Relaxed structures: In6Se7

Hydrostatic pressure was applied to In6Se7. The atoms and the lattice relaxed at each pressure.

In6Se7 (P21/m), relaxed in PBEsol (GPAW):
{"group": "P2_1/m", "cell": {"a": 9.384, "b": 4.06, "c": 17.457, "beta": 100.55}, "sites": [["In", "2e", 0.0155, 0.75, 0.6066], ["In", "2e", 0.0609, 0.75, 0.122], ["In", "2e", 0.1844, 0.25, 0.8104], ["In", "2e", 0.3265, 0.75, 0.4671], ["In", "2e", 0.3515, 0.25, 0.0466], ["In", "2e", 0.461, 0.75, 0.2708], ["Se", "2e", 0.1226, 0.75, 0.3373], ["Se", "2e", 0.1619, 0.75, 0.9898], ["Se", "2e", 0.1689, 0.25, 0.532], ["Se", "2e", 0.2402, 0.25, 0.1804], ["Se", "2e", 0.2505, 0.75, 0.7241], ["Se", "2e", 0.4481, 0.25, 0.9065], ["Se", "2e", 0.4684, 0.25, 0.4052]]}

In6Se7 (P21/m), relaxed in LDA (CP2K):
{"group": "P2_1/m", "cell": {"a": 9.33, "b": 4.037, "c": 17.343, "beta": 100.66}, "sites": [["In", "2e", 0.0167, 0.75, 0.6068], ["In", "2e", 0.0577, 0.75, 0.1204], ["In", "2e", 0.1845, 0.25, 0.8092], ["In", "2e", 0.326, 0.75, 0.4668], ["In", "2e", 0.3519, 0.25, 0.0466], ["In", "2e", 0.4573, 0.75, 0.2702], ["Se", "2e", 0.121, 0.75, 0.3363], ["Se", "2e", 0.1612, 0.75, 0.9885], ["Se", "2e", 0.1694, 0.25, 0.5318], ["Se", "2e", 0.2383, 0.25, 0.18], ["Se", "2e", 0.2537, 0.75, 0.7236], ["Se", "2e", 0.4489, 0.25, 0.9061], ["Se", "2e", 0.4679, 0.25, 0.4046]]}

In6Se7 (P21/m), at 1 GPa, relaxed in PBEsol (GPAW):
{"group": "P2_1/m", "cell": {"a": 9.328, "b": 4.037, "c": 17.278, "beta": 100.65}, "sites": [["In", "2e", 0.0152, 0.75, 0.6072], ["In", "2e", 0.0588, 0.75, 0.1202], ["In", "2e", 0.183, 0.25, 0.809], ["In", "2e", 0.3262, 0.75, 0.4668], ["In", "2e", 0.352, 0.25, 0.0466], ["In", "2e", 0.4602, 0.75, 0.2697], ["Se", "2e", 0.1221, 0.75, 0.335], ["Se", "2e", 0.1613, 0.75, 0.9873], ["Se", "2e", 0.1698, 0.25, 0.5324], ["Se", "2e", 0.2388, 0.25, 0.1807], ["Se", "2e", 0.2541, 0.75, 0.7232], ["Se", "2e", 0.4488, 0.25, 0.9056], ["Se", "2e", 0.468, 0.25, 0.404]]}

In6Se7 (P21/m), at 1 GPa, relaxed in r2SCAN (VASP):
{"group": "P2_1/m", "cell": {"a": 9.464, "b": 4.073, "c": 17.692, "beta": 100.84}, "sites": [["In", "2e", 0.0166, 0.75, 0.6048], ["In", "2e", 0.0685, 0.75, 0.1252], ["In", "2e", 0.181, 0.25, 0.8129], ["In", "2e", 0.3279, 0.75, 0.4673], ["In", "2e", 0.3532, 0.25, 0.0473], ["In", "2e", 0.4716, 0.75, 0.2731], ["Se", "2e", 0.1223, 0.75, 0.3414], ["Se", "2e", 0.1643, 0.75, 0.9937], ["Se", "2e", 0.1696, 0.25, 0.5328], ["Se", "2e", 0.242, 0.75, 0.7267], ["Se", "2e", 0.2463, 0.25, 0.1809], ["Se", "2e", 0.4441, 0.25, 0.9075], ["Se", "2e", 0.4688, 0.25, 0.4067]]}

In6Se7 (P21/m), at 1 GPa, relaxed in LDA (CP2K):
{"group": "P2_1/m", "cell": {"a": 9.274, "b": 4.014, "c": 17.188, "beta": 100.75}, "sites": [["In", "2e", 0.0167, 0.75, 0.6072], ["In", "2e", 0.0552, 0.75, 0.1185], ["In", "2e", 0.183, 0.25, 0.8076], ["In", "2e", 0.3258, 0.75, 0.4665], ["In", "2e", 0.3526, 0.25, 0.0467], ["In", "2e", 0.4561, 0.75, 0.269], ["Se", "2e", 0.1202, 0.75, 0.3342], ["Se", "2e", 0.161, 0.75, 0.9862], ["Se", "2e", 0.1703, 0.25, 0.5322], ["Se", "2e", 0.2367, 0.25, 0.1801], ["Se", "2e", 0.2573, 0.75, 0.7227], ["Se", "2e", 0.4493, 0.25, 0.9052], ["Se", "2e", 0.4676, 0.25, 0.4035]]}

In6Se7 (P21/m), at 2 GPa, relaxed in PBEsol (GPAW):
{"group": "P2_1/m", "cell": {"a": 9.27, "b": 4.013, "c": 17.135, "beta": 100.72}, "sites": [["In", "2e", 0.0152, 0.75, 0.6077], ["In", "2e", 0.0561, 0.75, 0.1183], ["In", "2e", 0.1817, 0.25, 0.8074], ["In", "2e", 0.326, 0.75, 0.4666], ["In", "2e", 0.3528, 0.25, 0.0469], ["In", "2e", 0.4583, 0.75, 0.2686], ["Se", "2e", 0.1216, 0.75, 0.3331], ["Se", "2e", 0.1612, 0.75, 0.9852], ["Se", "2e", 0.1706, 0.25, 0.5328], ["Se", "2e", 0.237, 0.25, 0.1808], ["Se", "2e", 0.2577, 0.75, 0.7223], ["Se", "2e", 0.449, 0.25, 0.9047], ["Se", "2e", 0.4674, 0.25, 0.403]]}

In6Se7 (P21/m), at 2 GPa, relaxed in r2SCAN (VASP):
{"group": "P2_1/m", "cell": {"a": 9.406, "b": 4.05, "c": 17.517, "beta": 100.82}, "sites": [["In", "2e", 0.0169, 0.75, 0.6057], ["In", "2e", 0.0647, 0.75, 0.1236], ["In", "2e", 0.1819, 0.25, 0.8117], ["In", "2e", 0.3275, 0.75, 0.467], ["In", "2e", 0.3526, 0.25, 0.047], ["In", "2e", 0.4678, 0.75, 0.2717], ["Se", "2e", 0.1217, 0.75, 0.3392], ["Se", "2e", 0.1628, 0.75, 0.9915], ["Se", "2e", 0.1701, 0.25, 0.5327], ["Se", "2e", 0.2435, 0.25, 0.1807], ["Se", "2e", 0.2465, 0.75, 0.7256], ["Se", "2e", 0.4458, 0.25, 0.9068], ["Se", "2e", 0.4687, 0.25, 0.4057]]}

In6Se7 (P21/m), at 2 GPa, relaxed in LDA (CP2K):
{"group": "P2_1/m", "cell": {"a": 9.224, "b": 3.992, "c": 17.058, "beta": 100.88}, "sites": [["In", "2e", 0.017, 0.75, 0.6075], ["In", "2e", 0.0539, 0.75, 0.1169], ["In", "2e", 0.1809, 0.25, 0.8063], ["In", "2e", 0.3258, 0.75, 0.4662], ["In", "2e", 0.3534, 0.25, 0.0468], ["In", "2e", 0.4565, 0.75, 0.2681], ["Se", "2e", 0.1193, 0.75, 0.3327], ["Se", "2e", 0.1609, 0.75, 0.9842], ["Se", "2e", 0.1713, 0.25, 0.5326], ["Se", "2e", 0.2361, 0.25, 0.1803], ["Se", "2e", 0.2602, 0.75, 0.7223], ["Se", "2e", 0.4493, 0.25, 0.9044], ["Se", "2e", 0.4672, 0.25, 0.4026]]}

In6Se7 (P21/m), at 3 GPa, relaxed in PBEsol (GPAW):
{"group": "P2_1/m", "cell": {"a": 9.219, "b": 3.993, "c": 17.012, "beta": 100.83}, "sites": [["In", "2e", 0.0153, 0.75, 0.6079], ["In", "2e", 0.0552, 0.75, 0.1169], ["In", "2e", 0.1796, 0.25, 0.8061], ["In", "2e", 0.326, 0.75, 0.4665], ["In", "2e", 0.3536, 0.25, 0.0472], ["In", "2e", 0.4587, 0.75, 0.268], ["Se", "2e", 0.121, 0.75, 0.3317], ["Se", "2e", 0.1613, 0.75, 0.9834], ["Se", "2e", 0.1717, 0.25, 0.5334], ["Se", "2e", 0.2366, 0.25, 0.1813], ["Se", "2e", 0.2603, 0.75, 0.7219], ["Se", "2e", 0.4488, 0.25, 0.904], ["Se", "2e", 0.4669, 0.25, 0.402]]}

In6Se7 (P21/m), at 3 GPa, relaxed in r2SCAN (VASP):
{"group": "P2_1/m", "cell": {"a": 9.349, "b": 4.029, "c": 17.37, "beta": 100.85}, "sites": [["In", "2e", 0.0169, 0.75, 0.6065], ["In", "2e", 0.0606, 0.75, 0.1213], ["In", "2e", 0.1818, 0.25, 0.81], ["In", "2e", 0.3271, 0.75, 0.4668], ["In", "2e", 0.3528, 0.25, 0.0469], ["In", "2e", 0.4636, 0.75, 0.2704], ["Se", "2e", 0.1213, 0.75, 0.3371], ["Se", "2e", 0.1619, 0.75, 0.9891], ["Se", "2e", 0.1705, 0.25, 0.5327], ["Se", "2e", 0.2406, 0.25, 0.1802], ["Se", "2e", 0.2506, 0.75, 0.7244], ["Se", "2e", 0.4468, 0.25, 0.9061], ["Se", "2e", 0.4682, 0.25, 0.4048]]}

In6Se7 (P21/m), at 3 GPa, relaxed in LDA (CP2K):
{"group": "P2_1/m", "cell": {"a": 9.179, "b": 3.969, "c": 16.946, "beta": 101.13}, "sites": [["In", "2e", 0.0182, 0.75, 0.6074], ["In", "2e", 0.053, 0.75, 0.115], ["In", "2e", 0.1774, 0.25, 0.8046], ["In", "2e", 0.3255, 0.75, 0.4659], ["In", "2e", 0.355, 0.25, 0.0472], ["In", "2e", 0.4581, 0.75, 0.2671], ["Se", "2e", 0.1168, 0.75, 0.331], ["Se", "2e", 0.1612, 0.75, 0.9821], ["Se", "2e", 0.1729, 0.25, 0.5332], ["Se", "2e", 0.2361, 0.25, 0.1808], ["Se", "2e", 0.2642, 0.75, 0.7224], ["Se", "2e", 0.4486, 0.25, 0.9034], ["Se", "2e", 0.4661, 0.25, 0.4014]]}
